Relaxed structures from a DFT study of Ni on C's site in SiC (F-43m); Ni relaxed off the site, like an interstitial beside a vacancy

They can include metastable forms, forms that only their symmetry keeps from distorting, and reference structures, such as a clean host or a free molecule. Many lattices were held, and may come from another functional.

A supercell with the defect (31 C, 1 Ni and 32 Si atoms, charge +2), relaxed in r2SCAN:
64
Lattice="0 8.7081 0 -8.7081 0 0 0 0 8.7081" pbc="T T T"
C -3.266 1.082 1.082
C -5.427 3.281 1.099
C -1.124 3.282 1.075
C -7.626 5.442 1.082
C -3.263 5.445 1.085
C -5.426 7.584 1.074
C -1.076 7.632 1.107
Ni -6.829 1.879 1.878
Si -4.297 2.179 2.179
Si -6.529 4.411 2.179
Si -2.194 4.372 2.184
Si -4.336 6.514 2.184
Si -0.003 6.512 2.182
Si -2.196 8.705 2.182
Si -0.17 2.261 2.261
Si -6.447 8.538 2.261
C -5.427 1.099 3.281
C -1.125 1.074 3.282
C -7.609 3.281 3.281
C -3.261 3.273 3.273
C -5.435 5.447 3.273
C -1.094 5.442 3.265
C -7.634 7.584 3.282
C -3.266 7.614 3.265
Si -6.529 2.179 4.411
Si -2.194 2.184 4.372
Si -4.349 4.359 4.359
Si -0.019 4.365 4.365
Si -6.524 6.514 4.372
Si -2.178 6.53 4.359
Si -4.343 8.689 4.365
Si -0.002 8.706 4.353
C -7.626 1.082 5.442
C -3.263 1.085 5.445
C -5.435 3.273 5.447
C -1.094 3.265 5.442
C -7.623 5.445 5.445
C -3.263 5.445 5.445
C -5.443 7.614 5.442
C -1.085 7.623 5.444
Si -4.336 2.184 6.514
Si -0.003 2.182 6.512
Si -6.524 4.372 6.514
Si -2.178 4.359 6.53
Si -4.349 6.53 6.53
Si -0.012 6.526 6.526
Si -6.526 8.705 6.512
Si -2.182 8.696 6.526
C -5.426 1.074 7.583
C -1.076 1.107 7.632
C -7.634 3.282 7.583
C -3.266 3.265 7.614
C -5.443 5.442 7.614
C -1.085 5.444 7.623
C -7.601 7.632 7.632
C -3.264 7.623 7.623
Si -6.447 2.261 8.538
Si -0.082 8.626 8.626
Si -2.196 2.182 8.705
Si -4.343 4.365 8.689
Si -0.002 4.353 8.706
Si -6.526 6.512 8.705
Si -2.182 6.526 8.696
Si -4.355 8.706 8.706

A supercell with the defect (107 C, 1 Ni and 108 Si atoms, charge +2), relaxed in r2SCAN:
216
Lattice="0 13.0622 0 -13.0622 0 0 0 0 13.0622" pbc="T T T"
Si -2.206 2.185 0
Si -10.877 10.856 0
C -7.614 1.082 1.082
C -3.273 1.088 1.088
C -9.783 3.279 1.099
C -5.445 3.266 1.086
C -1.128 3.287 1.076
C -11.98 5.448 1.082
C -7.62 5.442 1.087
C -3.277 5.452 1.085
C -9.796 7.617 1.086
C -5.441 7.621 1.086
C -1.092 7.62 1.087
C -11.974 9.79 1.088
C -7.611 9.785 1.085
C -3.262 9.8 1.091
C -9.775 11.934 1.076
C -5.443 11.97 1.087
C -1.075 11.987 1.11
Ni -11.189 1.873 1.871
Si -2.206 0 2.185
Si -8.644 2.179 2.178
Si -4.364 2.179 2.179
Si -10.884 4.419 2.178
Si -6.524 4.361 2.176
Si -2.211 4.38 2.186
Si -8.701 6.538 2.176
Si -4.36 6.538 2.178
Si -0.008 6.538 2.178
Si -10.883 8.699 2.179
Si -6.525 8.703 2.178
Si -2.181 8.704 2.179
Si -8.683 10.851 2.186
Si -4.358 10.881 2.179
Si 0 10.856 2.185
Si -6.524 13.054 2.178
Si -0.176 2.266 2.266
Si -10.796 12.886 2.266
C -9.782 1.099 3.28
C -5.445 1.086 3.266
C -1.128 1.076 3.287
C -11.963 3.28 3.28
C -7.61 3.273 3.272
C -3.275 3.268 3.269
C -5.444 5.446 3.266
C -1.095 5.444 3.265
C -9.789 5.452 3.272
C -11.976 7.617 3.266
C -7.616 7.619 3.266
C -3.268 7.62 3.266
C -9.794 9.787 3.269
C -5.442 9.794 3.266
C -1.094 9.791 3.267
C -11.986 11.934 3.287
C -7.618 11.967 3.265
C -3.271 11.969 3.267
Si -10.884 2.179 4.418
Si -6.524 2.176 4.361
Si -2.211 2.185 4.38
Si -8.702 4.36 4.36
Si -4.362 4.36 4.36
Si -0.022 4.371 4.371
Si -10.886 6.538 4.361
Si -6.529 6.533 4.357
Si -2.185 6.536 4.359
Si -8.702 8.7 4.36
Si -4.355 8.708 4.357
Si -0.003 8.702 4.358
Si -10.877 10.851 4.38
Si -6.526 10.877 4.359
Si -2.181 10.881 4.357
Si -8.692 13.04 4.371
Si -4.36 13.059 4.358
Si -0.004 13.058 4.363
C -11.98 1.082 5.448
C -7.62 1.087 5.442
C -5.444 3.265 5.446
C -1.095 3.264 5.444
C -11.975 5.442 5.442
C -7.618 5.444 5.444
C -3.269 5.444 5.444
C -9.797 7.619 5.446
C -5.442 7.62 5.444
C -1.092 7.619 5.444
C -7.619 9.793 5.444
C -3.266 9.796 5.444
C -9.798 11.967 5.444
C -5.443 11.97 5.444
C -1.09 11.972 5.442
C -3.277 1.085 5.452
C -9.79 3.272 5.452
C -11.978 9.785 5.452
Si -8.701 2.177 6.538
Si -4.359 2.178 6.537
Si -0.008 2.178 6.538
Si -10.886 4.361 6.538
Si -6.529 4.357 6.533
Si -2.185 4.36 6.536
Si -8.705 6.533 6.533
Si -4.356 6.534 6.534
Si -0.006 6.535 6.535
Si -10.884 8.703 6.537
Si -6.528 8.707 6.534
Si -2.18 8.708 6.534
Si -8.703 10.877 6.536
Si -4.354 10.882 6.534
Si -0.003 10.881 6.534
Si -10.884 13.054 6.538
Si -6.527 13.056 6.535
Si -2.181 13.059 6.534
C -9.796 1.086 7.617
C -5.441 1.087 7.621
C -1.092 1.087 7.62
C -11.976 3.266 7.617
C -7.616 3.266 7.619
C -3.268 3.266 7.62
C -9.797 5.446 7.619
C -5.442 5.444 7.62
C -1.092 5.444 7.62
C -11.975 7.621 7.621
C -7.619 7.62 7.62
C -3.266 7.621 7.621
C -9.797 9.794 7.62
C -5.442 9.796 7.621
C -1.09 9.797 7.622
C -11.975 11.97 7.62
C -7.618 11.97 7.62
C -3.265 11.973 7.622
Si -10.883 2.179 8.698
Si -6.525 2.178 8.703
Si -2.181 2.179 8.703
Si -8.702 4.36 8.7
Si -4.355 4.358 8.707
Si -0.003 4.359 8.702
Si -10.884 6.537 8.703
Si -6.528 6.534 8.706
Si -2.18 6.534 8.708
Si -8.705 8.708 8.707
Si -4.354 8.708 8.708
Si -0.004 8.708 8.708
Si -10.883 10.882 8.703
Si -6.528 10.882 8.708
Si -2.18 10.882 8.707
Si -8.704 13.059 8.702
Si -4.354 13.058 8.708
Si -0.001 13.061 8.7
C -11.974 1.088 9.79
C -7.611 1.085 9.786
C -3.262 1.092 9.8
C -9.794 3.268 9.787
C -5.442 3.266 9.794
C -1.093 3.267 9.791
C -7.618 5.444 9.794
C -3.266 5.444 9.797
C -11.977 5.452 9.786
C -9.797 7.62 9.794
C -5.442 7.621 9.796
C -1.09 7.622 9.798
C -11.971 9.8 9.8
C -7.618 9.796 9.797
C -3.264 9.798 9.798
C -9.795 11.969 9.791
C -5.441 11.973 9.798
C -1.085 11.977 9.8
Si -10.877 0 10.855
Si -8.682 2.186 10.851
Si -4.358 2.179 10.881
Si 0 2.185 10.855
Si -10.877 4.38 10.851
Si -6.526 4.36 10.877
Si -2.181 4.357 10.881
Si -8.702 6.536 10.877
Si -4.354 6.534 10.882
Si -0.003 6.534 10.881
Si -10.883 8.704 10.881
Si -6.528 8.708 10.882
Si -2.18 8.707 10.883
Si -8.705 10.882 10.881
Si -4.355 10.882 10.883
Si -0.009 10.876 10.876
Si -6.528 13.06 10.881
Si -2.186 13.053 10.876
C -9.775 1.077 11.934
C -11.986 3.287 11.934
C -5.443 1.087 11.97
C -1.075 1.11 11.987
C -7.618 3.264 11.968
C -3.271 3.267 11.969
C -9.798 5.444 11.968
C -5.443 5.444 11.971
C -1.09 5.442 11.972
C -11.975 7.62 11.97
C -7.618 7.619 11.971
C -3.265 7.622 11.973
C -9.795 9.791 11.969
C -5.441 9.797 11.973
C -1.086 9.8 11.977
C -11.952 11.987 11.987
C -7.621 11.973 11.972
C -3.262 11.977 11.977
Si -10.796 2.266 12.885
Si -8.692 4.371 13.04
Si -0.081 12.981 12.98
Si -6.524 2.178 13.054
Si -4.36 4.358 13.058
Si -0.004 4.363 13.058
Si -10.884 6.538 13.054
Si -6.528 6.535 13.057
Si -2.181 6.534 13.059
Si -8.704 8.702 13.058
Si -4.354 8.709 13.059
Si -0.001 8.701 13.061
Si -6.528 10.882 13.059
Si -2.186 10.876 13.054
Si -8.699 13.059 13.058
Si -4.361 13.061 13.061

A supercell with the defect (31 C, 1 Ni and 32 Si atoms, charge +2), relaxed in HSE06 with r2SCAN's correction to the forces for the k-mesh:
64
Lattice="0 8.6873 0 -8.6873 0 0 0 0 8.6873" pbc="T T T"
C -3.26 1.077 1.079
C -5.417 3.27 1.094
C -1.122 3.272 1.072
C -7.61 5.428 1.079
C -3.258 5.43 1.082
C -5.416 7.565 1.072
C -1.074 7.613 1.105
Ni -6.807 1.88 1.88
Si -4.287 2.174 2.172
Si -6.514 4.4 2.172
Si -2.189 4.361 2.177
Si -4.326 6.499 2.177
Si -0.004 6.496 2.175
Si -2.191 8.684 2.175
Si -0.17 2.256 2.254
Si -6.432 8.518 2.254
C -5.418 1.092 3.272
C -1.123 1.07 3.274
C -7.595 3.27 3.272
C -3.255 3.263 3.265
C -5.424 5.432 3.265
C -1.094 5.427 3.257
C -7.618 7.565 3.274
C -3.26 7.594 3.257
Si -4.338 4.349 4.347
Si -2.172 6.515 4.348
Si -0.002 8.686 4.342
Si -6.514 2.174 4.398
Si -2.189 2.179 4.36
Si -0.019 4.354 4.352
Si -6.509 6.498 4.36
Si -4.333 8.668 4.352
C -7.61 1.077 5.429
C -3.257 1.08 5.432
C -5.424 3.264 5.434
C -1.094 3.255 5.429
C -7.607 5.43 5.432
C -3.257 5.43 5.432
C -5.432 7.594 5.429
C -1.084 7.603 5.432
Si -4.325 2.179 6.496
Si -0.004 2.177 6.495
Si -2.172 4.349 6.513
Si -6.509 4.362 6.496
Si -4.338 6.515 6.513
Si -0.01 6.512 6.51
Si -6.51 8.684 6.495
Si -2.175 8.677 6.51
C -5.415 1.07 7.566
C -1.074 1.103 7.616
C -7.618 3.272 7.566
C -3.26 3.256 7.596
C -5.432 5.427 7.596
C -1.084 5.43 7.605
C -7.584 7.614 7.616
C -3.257 7.603 7.605
Si -6.431 2.256 8.515
Si -0.079 8.608 8.607
Si -2.191 2.177 8.682
Si -0.002 4.343 8.684
Si -4.333 4.354 8.666
Si -6.51 6.497 8.682
Si -2.176 6.512 8.675
Si -4.344 8.686 8.684

A supercell with the defect (31 C, 1 Ni and 32 Si atoms, charge +2), relaxed in PBEsol with r2SCAN's correction to the forces for the k-mesh:
64
Lattice="0 8.7165 0 -8.7165 0 0 0 0 8.7165" pbc="T T T"
C -3.271 1.079 1.081
C -5.434 3.283 1.099
C -1.127 3.282 1.073
C -7.637 5.446 1.081
C -3.268 5.448 1.085
C -5.434 7.59 1.073
C -1.079 7.637 1.109
Ni -6.806 1.91 1.914
Si -4.299 2.18 2.178
Si -6.537 4.418 2.178
Si -2.196 4.376 2.184
Si -4.341 6.521 2.184
Si -0.005 6.517 2.182
Si -2.199 8.712 2.182
Si -0.168 2.263 2.261
Si -6.453 8.549 2.261
C -5.432 1.096 3.286
C -1.127 1.071 3.284
C -7.621 3.284 3.286
C -3.266 3.275 3.277
C -1.098 5.445 3.268
C -5.442 5.451 3.277
C -7.645 7.59 3.284
C -3.272 7.619 3.268
Si -6.537 2.18 4.415
Si -2.196 2.186 4.374
Si -4.353 4.363 4.361
Si -0.02 4.368 4.367
Si -6.531 6.521 4.374
Si -2.18 6.536 4.362
Si -4.348 8.696 4.367
Si -0.002 8.714 4.355
C -7.637 1.079 5.448
C -3.269 1.083 5.45
C -1.098 3.266 5.446
C -7.633 5.448 5.45
C -5.45 7.618 5.446
C -1.088 7.628 5.449
C -5.442 3.275 5.452
C -3.268 5.448 5.45
Si -4.341 2.186 6.518
Si -0.005 2.184 6.515
Si -6.531 4.375 6.518
Si -2.18 4.364 6.535
Si -4.353 6.536 6.535
Si -0.012 6.533 6.532
Si -6.533 8.712 6.515
Si -2.183 8.704 6.532
C -5.435 1.071 7.592
C -1.079 1.107 7.639
C -7.645 3.282 7.592
C -3.272 3.266 7.62
C -5.45 5.444 7.62
C -1.088 5.448 7.63
C -7.61 7.637 7.639
C -3.269 7.628 7.63
Si -6.454 2.263 8.548
Si -0.079 8.637 8.635
Si -2.199 2.184 8.71
Si -4.348 4.368 8.695
Si -0.002 4.357 8.712
Si -6.533 6.517 8.71
Si -2.183 6.534 8.703
Si -4.359 8.714 8.712
